Relaxed structures: Nb2AlC

The amount of Mg in Nb2AlC was varied, by putting it in place of one Al atom in cells of 32 and 16 atoms. In each cell the atoms and the lattice relaxed.

Nb2AlC (P63/mmc), relaxed in BEEF-vdW (VASP):
{"group": "P6_3/mmc", "cell": {"a": 3.113, "c": 13.952}, "sites": [["Al", "2c", "1/3", "2/3", 0.25], ["C", "2a", 0, 0, 0], ["Nb", "4f", "1/3", "2/3", 0.5894]]}

Nb2AlC (P63/mmc), relaxed in vdW-DF-cx (Quantum ESPRESSO):
{"group": "P6_3/mmc", "cell": {"a": 3.095, "c": 13.862}, "sites": [["Al", "2c", "1/3", "2/3", 0.25], ["C", "2a", 0, 0, 0], ["Nb", "4f", "1/3", "2/3", 0.5895]]}

Nb2AlC (P63/mmc), relaxed in r2SCAN+D3(BJ)-ATM+SOC (our DFT code):
{"group": "P6_3/mmc", "cell": {"a": 3.094, "c": 13.91}, "sites": [["Al", "2c", "1/3", "2/3", 0.25], ["C", "2a", 0, 0, 0], ["Nb", "4f", "1/3", "2/3", 0.5899]]}

Mg substituting for Al in Nb2AlC (P63/mmc), 12.5% Mg, relaxed in r2SCAN (our DFT code):
{"group": "P-6m2", "cell": {"a": 6.212, "c": 14.062}, "sites": [["Al", "1f", "2/3", "1/3", 0.5], ["Al", "3j", 0.0055, 0.5028, 0], ["Al", "3k", 0.1662, 0.3325, 0.5], ["C", "2h", "1/3", "2/3", 0.2519], ["C", "6n", 0.3341, 0.167, 0.2513], ["Mg", "1a", 0, 0, 0], ["Nb", "2g", 0, 0, 0.3403], ["Nb", "2i", "2/3", "1/3", 0.1612], ["Nb", "6n", 0.1677, 0.3353, 0.1641], ["Nb", "6n", 0.5005, 0.0009, 0.3407]]}

Mg substituting for Al in Nb2AlC (P63/mmc), 12.5% Mg, relaxed in PBEsol (our DFT code):
{"group": "P-6m2", "cell": {"a": 6.186, "c": 13.956}, "sites": [["Al", "1f", "2/3", "1/3", 0.5], ["Al", "3j", 0.005, 0.5025, 0], ["Al", "3k", 0.1661, 0.3322, 0.5], ["C", "2h", "1/3", "2/3", 0.252], ["C", "6n", 0.3341, 0.167, 0.2514], ["Mg", "1a", 0, 0, 0], ["Nb", "2g", 0, 0, 0.3399], ["Nb", "2i", "2/3", "1/3", 0.1619], ["Nb", "6n", 0.1676, 0.3353, 0.1646], ["Nb", "6n", 0.5005, 0.0009, 0.3402]]}

Mg substituting for Al in Nb2AlC (P63/mmc), 12.5% Mg, relaxed in BEEF-vdW (VASP):
{"group": "P-6m2", "cell": {"a": 6.231, "c": 14.062}, "sites": [["Al", "1f", "2/3", "1/3", 0.5], ["Al", "3j", 0.0054, 0.5027, 0], ["Al", "3k", 0.1662, 0.3323, 0.5], ["C", "2h", "1/3", "2/3", 0.252], ["C", "6n", 0.3341, 0.1671, 0.2514], ["Mg", "1a", 0, 0, 0], ["Nb", "2g", 0, 0, 0.3402], ["Nb", "2i", "2/3", "1/3", 0.1615], ["Nb", "6n", 0.1677, 0.3353, 0.1643], ["Nb", "6n", 0.5005, 0.0009, 0.3405]]}

Mg substituting for Al in Nb2AlC (P63/mmc), 12.5% Mg, relaxed in r2SCAN+D3(BJ)-ATM+SOC (our DFT code):
{"group": "P-6m2", "cell": {"a": 6.195, "c": 14.018}, "sites": [["Al", "1f", "2/3", "1/3", 0.5], ["Al", "3j", 0.0054, 0.5027, 0], ["Al", "3k", 0.1662, 0.3325, 0.5], ["C", "2h", "1/3", "2/3", 0.2519], ["C", "6n", 0.3341, 0.167, 0.2513], ["Mg", "1a", 0, 0, 0], ["Nb", "2g", 0, 0, 0.3405], ["Nb", "2i", "2/3", "1/3", 0.161], ["Nb", "6n", 0.1676, 0.3353, 0.1638], ["Nb", "6n", 0.5004, 0.0009, 0.3409]]}

Mg substituting for Al in Nb2AlC (P63/mmc), 12.5% Mg, relaxed in HSE06 (our DFT code):
{"group": "P-6m2", "cell": {"a": 6.187, "c": 13.991}, "sites": [["Al", "1f", "2/3", "1/3", 0.5], ["Al", "3j", 0.0052, 0.5026, 0], ["Al", "3k", 0.1662, 0.3324, 0.5], ["C", "2h", "1/3", "2/3", 0.2519], ["C", "6n", 0.334, 0.167, 0.2514], ["Mg", "1a", 0, 0, 0], ["Nb", "2g", 0, 0, 0.3398], ["Nb", "2i", "2/3", "1/3", 0.1619], ["Nb", "6n", 0.1676, 0.3352, 0.1646], ["Nb", "6n", 0.5005, 0.0009, 0.3402]]}

Mg substituting for Al in Nb2AlC (P63/mmc), 12.5% Mg, relaxed in HISS (our DFT code):
{"group": "P-6m2", "cell": {"a": 6.165, "c": 13.979}, "sites": [["Al", "1f", "2/3", "1/3", 0.5], ["Al", "3j", 0.005, 0.5025, 0], ["Al", "3k", 0.1663, 0.3325, 0.5], ["C", "2h", "1/3", "2/3", 0.2519], ["C", "6n", 0.3339, 0.1669, 0.2514], ["Mg", "1a", 0, 0, 0], ["Nb", "2g", 0, 0, 0.3398], ["Nb", "2i", "2/3", "1/3", 0.162], ["Nb", "6n", 0.1676, 0.3351, 0.1645], ["Nb", "6n", 0.5004, 0.0008, 0.3402]]}

Mg substituting for Al in Nb2AlC (P63/mmc), 25% Mg, relaxed in r2SCAN (our DFT code):
16
Lattice="3.119 0 0 -1.5595 2.7011 0 0 0 28.3793" pbc="T T T"
Nb 1.56 0.9 1.005
Mg 0 1.801 3.547
Nb 1.56 0.9 6.089
C 0 0 7.284
Nb 0 1.801 8.537
Al 1.56 0.9 10.788
Nb 0 1.801 13.023
C 0 0 14.259
Nb 1.56 0.9 15.496
Al 0 1.801 17.737
Nb 1.56 0.9 19.978
C 0 0 21.215
Nb 0 1.801 22.451
Al 1.56 0.9 24.687
Nb 0 1.801 26.937
C 0 0 28.19

Mg substituting for Al in Nb2AlC (P63/mmc), 25% Mg, relaxed in PBEsol (our DFT code):
16
Lattice="3.1044 0 0 -1.5522 2.6885 0 0 0 28.1659" pbc="T T T"
Nb 1.552 0.896 0.997
Mg 0 1.792 3.521
Nb 1.552 0.896 6.045
C 0 0 7.227
Nb 0 1.792 8.462
Al 1.552 0.896 10.704
Nb 0 1.792 12.927
C 0 0 14.151
Nb 1.552 0.896 15.374
Al 0 1.792 17.604
Nb 1.552 0.896 19.833
C 0 0 21.057
Nb 0 1.792 22.28
Al 1.552 0.896 24.503
Nb 0 1.792 26.745
C 0 0 27.98

Mg substituting for Al in Nb2AlC (P63/mmc), 25% Mg, relaxed in BEEF-vdW (VASP):
16
Lattice="3.1277 0 0 -1.5638 2.7086 0 0 0 28.3725" pbc="T T T"
Nb 1.564 0.903 1.008
Mg 0 1.806 3.547
Nb 1.564 0.903 6.085
C 0 0 7.279
Nb 0 1.806 8.528
Al 1.564 0.903 10.782
Nb 0 1.806 13.019
C 0 0 14.254
Nb 1.564 0.903 15.49
Al 0 1.806 17.733
Nb 1.564 0.903 19.975
C 0 0 21.211
Nb 0 1.806 22.447
Al 1.564 0.903 24.684
Nb 0 1.806 26.937
C 0 0 28.187

Mg substituting for Al in Nb2AlC (P63/mmc), 25% Mg, relaxed in vdW-DF-cx (Quantum ESPRESSO):
16
Lattice="3.1089 0 0 -1.5545 2.6924 0 0 0 28.192" pbc="T T T"
Nb 1.554 0.897 1.004
Mg 0 1.795 3.524
Nb 1.554 0.897 6.044
C 0 0 7.233
Nb 0 1.795 8.475
Al 1.554 0.897 10.713
Nb 0 1.795 12.935
C 0 0 14.164
Nb 1.554 0.897 15.393
Al 0 1.795 17.62
Nb 1.554 0.897 19.847
C 0 0 21.076
Nb 0 1.795 22.305
Al 1.554 0.897 24.527
Nb 0 1.795 26.765
C 0 0 28.007

Mg substituting for Al in Nb2AlC (P63/mmc), 25% Mg, relaxed in r2SCAN+D3(BJ)-ATM+SOC (our DFT code):
16
Lattice="3.1095 0 0 -1.5548 2.6929 0 0 0 28.2885" pbc="T T T"
Nb 1.555 0.898 1.014
Mg 0 1.795 3.536
Nb 1.555 0.898 6.058
C 0 0 7.255
Nb 0 1.795 8.509
Al 1.555 0.898 10.749
Nb 0 1.795 12.975
C 0 0 14.212
Nb 1.555 0.898 15.449
Al 0 1.795 17.68
Nb 1.555 0.898 19.911
C 0 0 21.148
Nb 0 1.795 22.385
Al 1.555 0.898 24.612
Nb 0 1.795 26.851
C 0 0 28.105

Mg substituting for Al in Nb2AlC (P63/mmc), 25% Mg, relaxed in HSE06 (our DFT code):
16
Lattice="3.1071 0 0 -1.5535 2.6908 0 0 0 28.2545" pbc="T T T"
Nb 1.554 0.897 0.989
Mg 0 1.794 3.532
Nb 1.554 0.897 6.074
C 0 0 7.256
Nb 0 1.794 8.496
Al 1.554 0.897 10.745
Nb 0 1.794 12.983
C 0 0 14.2
Nb 1.554 0.897 15.418
Al 0 1.794 17.659
Nb 1.554 0.897 19.9
C 0 0 21.118
Nb 0 1.794 22.335
Al 1.554 0.897 24.573
Nb 0 1.794 26.822
C 0 0 28.062

Mg substituting for Al in Nb2AlC (P63/mmc), 25% Mg, relaxed in HISS (our DFT code):
16
Lattice="3.0947 0 0 -1.5474 2.6801 0 0 0 28.2594" pbc="T T T"
Nb 1.547 0.893 0.988
Mg 0 1.787 3.532
Nb 1.547 0.893 6.077
C 0 0 7.261
Nb 0 1.787 8.504
Al 1.547 0.893 10.749
Nb 0 1.787 12.99
C 0 0 14.205
Nb 1.547 0.893 15.422
Al 0 1.787 17.662
Nb 1.547 0.893 19.903
C 0 0 21.119
Nb 0 1.787 22.334
Al 1.547 0.893 24.575
Nb 0 1.787 26.82
C 0 0 28.064
